Computed properties of Ti2Pt2Au2InAl (P-4m2)

Ti2Pt2Au2InAl was built from Ti2Pt2Cu2InAl (P-4m2) by replacing Cu by Au.

Method
Our DFT code relaxed the cell in r2SCAN, with our DFT code's soft PAW datasets, plane waves to 500 eV, Gaussian smearing of 0.1 eV. A copy was also relaxed with the hybrid HSE06 (our DFT code), PBEsol (our DFT code) and the machine-learned potential MACE-MPA-0.

Computing times, on virtual CPUs of a shared Intel Xeon server
Method | k-points | One run
r2SCAN (our DFT code) | 8×8×6 | 3 min on 1 CPU
PBEsol (our DFT code) | 8×8×6 | 90 s on 1 CPU
r2SCAN (our DFT code, second run) | 8×8×6 | 72 s on 1 CPU
rMS-RPBEl (VASP) | 8×8×6 | not given
HSE06 (our DFT code) | 7×7×5 | 1.7 min on 6 CPUs
MACE-MPA-0 | n/a | under 1 s on 1 CPU
One run is the wall time to compute the 8-atom cell from scratch, at fixed geometry with those k-points, plus any analysis of its bands, orbitals and charges, which differs between methods.

HSE06 tends to make a metal's bands too wide and its moments too large, so a GGA is often nearer to measurement. The density of states is a broadened average over interpolated bands, and can be 20% or more from the value at the Fermi level itself.

Structure
The crystal is tetragonal (P-4m2). Its primitive cell in extended XYZ format, in Å:
8
Lattice="4.3906 0 0 0 4.3906 0 0 0 6.8912" pbc="T T T"
Al 0 0 3.446
Ti 0 0 0
Ti 2.195 2.195 3.446
Au 0 2.195 5.148
Au 2.195 0 1.743
In 2.195 2.195 0
Pt 0 2.195 2.009
Pt 2.195 0 4.882

Properties
Property | r2SCAN | HSE06 | PBEsol | MACE-MPA-0
Formation energy (eV/atom) | −0.664 | −0.691 | −0.624 | −0.600
Volume per atom (Å³) | 16.61 | 16.52 | 16.30 | 16.85
Bulk modulus (GPa) | n/a | n/a | 163 | 128
Density of states at E_F (states/eV per atom) | 0.54 | 0.44 | 0.57 | n/a
Shear modulus (GPa) | n/a | n/a | 31 | 24
Debye temperature from elasticity (K) | n/a | n/a | 205 | 180
Highest phonon at Γ (cm⁻¹) | 286 | n/a | 288 | 264

It has no band gap in r2SCAN. It has none in HSE06 either. Local-orbital vdW-DF2 in the program SIESTA disagrees on the volume per atom, giving 18.50 Å³.

Stability
At 0 K, r2SCAN finds no imaginary vibration at the zone centre.